Relaxed structures: Ba2ZnWO6

One point defect at a time was put into Ba2ZnWO6: O vacancy; Zn vacancy; W-on-Zn antisite. The perfect cell has 40 atoms. Its lattice was held, and the atoms relaxed.

A neutral O vacancy in Ba2ZnWO6 (Fm-3m), 40-atom cell, relaxed in r2SCAN (VASP):
{"group": "P4mm", "cell": {"a": 8.138, "c": 8.138}, "sites": [["Ba", "4d", 0.2442, 0.2442, 0.7497], ["Ba", "4d", 0.2522, 0.2522, 0.2556], ["O", "1a", 0, 0, 0.2395], ["O", "1a", 0, 0, 0.764], ["O", "1b", 0.5, 0.5, 0.2258], ["O", "2c", 0, 0.5, 0.2578], ["O", "2c", 0, 0.5, 0.7366], ["O", "4e", 0, 0.2377, 0.0014], ["O", "4e", 0, 0.2614, 0.4975], ["O", "4f", 0.2357, 0.5, 0.4974], ["O", "4f", 0.2658, 0.5, 0.981], ["W", "1a", 0, 0, 0.0046], ["W", "1b", 0.5, 0.5, 0.0007], ["W", "2c", 0, 0.5, 0.5001], ["Zn", "1a", 0, 0, 0.4985], ["Zn", "1b", 0.5, 0.5, 0.5904], ["Zn", "2c", 0, 0.5, 0.9978]]}

A neutral O vacancy in Ba2ZnWO6 (Fm-3m), 40-atom cell, relaxed in PBEsol (VASP):
{"group": "P4mm", "cell": {"a": 8.089, "c": 8.089}, "sites": [["Ba", "4d", 0.2441, 0.2441, 0.7501], ["Ba", "4d", 0.2522, 0.2522, 0.2566], ["O", "1a", 0, 0, 0.2407], ["O", "1a", 0, 0, 0.7631], ["O", "1b", 0.5, 0.5, 0.2266], ["O", "2c", 0, 0.5, 0.2568], ["O", "2c", 0, 0.5, 0.7373], ["O", "4e", 0, 0.2386, 0.0012], ["O", "4e", 0, 0.2606, 0.4973], ["O", "4f", 0.2372, 0.5, 0.4966], ["O", "4f", 0.265, 0.5, 0.9791], ["W", "1a", 0, 0, 0.0049], ["W", "1b", 0.5, 0.5, 0.0002], ["W", "2c", 0, 0.5, 0.5005], ["Zn", "1a", 0, 0, 0.4999], ["Zn", "1b", 0.5, 0.5, 0.5923], ["Zn", "2c", 0, 0.5, 0.9991]]}

A neutral W-on-Zn antisite in Ba2ZnWO6 (Fm-3m), 40-atom cell, spin-polarized, relaxed in r2SCAN (VASP):
{"group": "Pm-3m", "cell": {"a": 8.138}, "sites": [["Ba", "8g", 0.2475, 0.2475, 0.2475], ["O", "6e", 0, 0, 0.2372], ["O", "6f", 0.2449, 0.5, 0.5], ["O", "12h", 0, 0.2611, 0.5], ["W", "1a", 0, 0, 0], ["W", "1b", 0.5, 0.5, 0.5], ["W", "3c", 0, 0.5, 0.5], ["Zn", "3d", 0, 0, 0.5]]}

A neutral W-on-Zn antisite in Ba2ZnWO6 (Fm-3m), 40-atom cell, spin-polarized, relaxed in PBEsol (VASP):
{"group": "Pm-3m", "cell": {"a": 8.089}, "sites": [["Ba", "8g", 0.2472, 0.2472, 0.2472], ["O", "6e", 0, 0, 0.2381], ["O", "6f", 0.2472, 0.5, 0.5], ["O", "12h", 0, 0.26, 0.5], ["W", "1a", 0, 0, 0], ["W", "1b", 0.5, 0.5, 0.5], ["W", "3c", 0, 0.5, 0.5], ["Zn", "3d", 0, 0, 0.5]]}
